NiCuO6 (R-3)

NiCuO6 was derived from NiCuF6 (R-3) by replacing F by O.

How was it computed?
Structure relaxed by r2SCAN in the program VASP. Relaxed separately: PBEsol (Quantum ESPRESSO).

Computing times, on virtual CPUs of a shared Intel Xeon server
Method | k-points | One run
r2SCAN (VASP) | 9×9×9 | not given
r2SCAN (GPAW) | 9×9×9 | 4.2 min on 8 CPUs
PBEsol (Quantum ESPRESSO) | 9×9×9 | not given
RPA@r2SCAN (VASP) | n/a | not given
PBEsol+DMFT (w2dynamics) | 8×8×8 | not given
One run is the wall time to compute the 8-atom cell from scratch, at fixed geometry with those k-points, plus any analysis of its bands, orbitals and charges, which differs between methods. The RPA's time for a cell covers about twenty starts of its program, on the primitive cell and several k-meshes, which count as one run. DMFT's k-points and times are for primitive cells, which can have fewer atoms, and one run covers its bands and all the iterations of its loop.

A machine-learned potential finds that this structure, once disturbed, distorts and gains at least 662 meV per atom. The properties listed below are for a state with no moment on Ni. The density of states is a broadened average over interpolated bands, and can be 20% or more from the value at the Fermi level itself.

Where are the atoms?
The crystal is trigonal (R-3). Its primitive cell in JSON:
{"lattice_angstrom": [[2.2785, 1.3155, 3.8947], [-2.2785, 1.3155, 3.8947], [0.0, -2.6309, 3.8947]], "species": ["O", "O", "O", "O", "O", "O", "Ni", "Cu"], "fractional": [[0.0652, 0.444, 0.7404], [0.9348, 0.556, 0.2596], [0.444, 0.7404, 0.0652], [0.556, 0.2596, 0.9348], [0.7404, 0.0652, 0.444], [0.2596, 0.9348, 0.556], [0.5, 0.5, 0.5], [0.0, 0.0, 0.0]]}

What does the calculation predict?
Property | r2SCAN | PBEsol
Formation energy (eV/atom) | 0.258 | 0.192
Volume per atom (Å³) | 8.76 | 8.64
Density of states at E_F (states/eV per atom) | 0.79 | 0.79

It has no band gap in r2SCAN, and the states at the Fermi level are mainly O p. In GPAW, r2SCAN gives a formation energy of 0.326 eV/atom. The machine-learned potential MACE-MPA-0 disagrees on the volume per atom, giving 9.78 Å³. The hybrid HSE06 in the program VASP has no result, as it failed a test of convergence. Dynamical mean-field theory (PBEsol+DMFT in w2dynamics; U = 9.4 eV and J = 0.98 eV on Cu d; U = 8.9 eV and J = 0.93 eV on Ni d; a static U of 8 eV on O p) describes the paramagnet at 600 K. Such results depend on U and J, and some true Mott insulators stay metals. The paramagnet is a Fermi liquid. It has a mass enhancement of 1.0 and no large unscreened d moment.

What is known of its stability?
At 0 K, the machine-learned potential MACE-MPA-0 finds it unstable, with imaginary vibration at the zone centre (down to 118i cm⁻¹). In r2SCAN it is unstable against its elements. The RPA's numerical error is about 5 meV per atom in a crystal with a clear gap and 15 in one without (40 in a magnetic metal), or at times three times that, so it doesn't resolve smaller differences. Its formation energies count from magnetic elements whose own energies can be 0.1 to 0.2 eV per atom off. In RPA@r2SCAN (VASP), at the r2SCAN geometry, this crystal's formation energy from the elements is 0.322 eV/atom.